Crystal record: Li2CuMoWO8 (P1)

Li2CuMoWO8 was built from Li2CuW2O8 (P-1) by replacing 50% of the W by Mo in an ordered pattern.

The geometry is from PBE (our DFT code, 420 eV cutoff). Single-point runs followed with the hybrid PBE0 (our DFT code).

Computing times, on virtual CPUs of a shared Intel Xeon (Granite Rapids) server
Method | k-points | One run
PBE (our DFT code) | 5×5×4 | 2.9 min on 2 CPUs
r2SCAN (our DFT code) | 5×5×4 | 4.1 min on 2 CPUs
PBE0 (our DFT code) | 3×3×3 | 5.7 min on 2 CPUs
One run is the wall time to compute the 13-atom cell from scratch, at fixed geometry with those k-points, plus any analysis of its bands, orbitals and charges, which differs between methods.

The PBE0 k-mesh misses a band edge, which was reached by a step of 0.38 eV along the PBE bands. Spin-orbit coupling is left out of the properties listed below, though the crystal holds W. Bulk Li2CuMoWO8 was computed with parallel spins. At its relaxed geometry under PBE, the lower of two antiparallel starts ends within 15 meV per magnetic atom, so the true order is left open.

data_Li2CuMoWO8
_symmetry_space_group_name_H-M 'P1'
_symmetry_Int_Tables_number 1
_cell_length_a 5.104
_cell_length_b 5.487
_cell_length_c 6.002
_cell_angle_alpha 70.93
_cell_angle_beta 83.33
_cell_angle_gamma 67.46
loop_
_atom_site_label
_atom_site_fract_x
_atom_site_fract_y
_atom_site_fract_z
Li1 0.9339 0.5794 0.2152
Li2 0.0672 0.4156 0.785
O1 0.7285 0.7231 0.9034
O2 0.1358 0.7818 0.6336
O3 0.2729 0.275 0.0982
O4 0.6454 0.8035 0.4172
O5 0.7619 0.2477 0.8275
O6 0.8607 0.2218 0.3627
O7 0.2406 0.7514 0.1727
O8 0.3505 0.2033 0.5859
Cu1 0.5022 0.4978 0.0013
Mo1 0.278 0.9534 0.3372
W1 0.7223 0.046 0.66

Method | Band gap (eV) | Formation energy (eV/atom) | Spin moment per atom (μB) | Volume per atom (Å³)
PBE | 0.55 | −1.890 | 0.08 | 11.29
PBE0 | 4.09 | n/a | 0.08 | n/a

In PBE the valence edge is mainly O p and Cu d; the conduction edge is mainly Cu d and O p. In Quantum ESPRESSO, PBE gives a band gap of 0.39 eV.

At 0 K, PBE finds no imaginary vibration at the zone centre.